Crystal record: FeIr2Ni (P4/mmm)

FeIr2Ni was derived from FePt2Ni (P4/mmm; itself made from NiPt by substitution) by replacing Pt by Ir.

Method
PBE: plane-wave DFT (VASP), gave the structure
SevenNet-l3i5: machine-learned potential, relaxed for itself

Computing times, on virtual CPUs of a shared server
Method | k-points | One run
PBE (VASP) | 14×14×5 | 3.5 min on 1 CPU
r2SCAN (VASP) | 14×14×5 | 24 min on 2 CPUs
SevenNet-l3i5 | n/a | under 1 s on 1 CPU
One run is the wall time to compute the 4-atom cell from scratch, at fixed geometry with those k-points, plus any analysis of its bands, orbitals and charges, which differs between methods.

The density of states is a broadened average over interpolated bands, and can be 20% or more from the value at the Fermi level itself. The Fermi velocity is from interpolated bands, which at times puts it 10 to 20% too low. Bulk FeIr2Ni was computed with parallel spins. At its relaxed geometry under PBE, the lower of two antiparallel starts ends about 50 meV per magnetic atom lower, so the moment, gap and stability given are not the ground state's.

Properties
Property | PBE | SevenNet-l3i5
Formation energy (eV/atom) | −0.013 | −0.007
Spin moment per atom (μB) | 0.44 | n/a
Volume per atom (Å³) | 12.86 | 12.70
Bulk modulus (GPa) | n/a | 260
Density of states at E_F (states/eV per atom) | 1.33 | n/a
Mean Fermi velocity (10⁵ m/s) | 3.2 | n/a

It has no band gap in PBE, and the states at the Fermi level are mainly Ir d, Ni d and Fe d. With 18×18×7 k-points in place of 14×14×5, PBE gives a spin moment per atom of 0.40 μB.

Stability
At 0 K, SevenNet-l3i5 finds it unstable, with imaginary vibration in a supercell of 64 atoms (down to 72i cm⁻¹).

Structure
The crystal is tetragonal (P4/mmm). Its primitive cell in JSON:
{"lattice_angstrom": [[2.6763, 0.0, 0.0], [0.0, 2.6763, 0.0], [0.0, 0.0, 7.1807]], "species": ["Fe", "Ni", "Ir", "Ir"], "fractional": [[0.5, 0.5, 0.0], [0.5, 0.5, 0.5], [0.0, 0.0, 0.7528], [0.0, 0.0, 0.2472]]}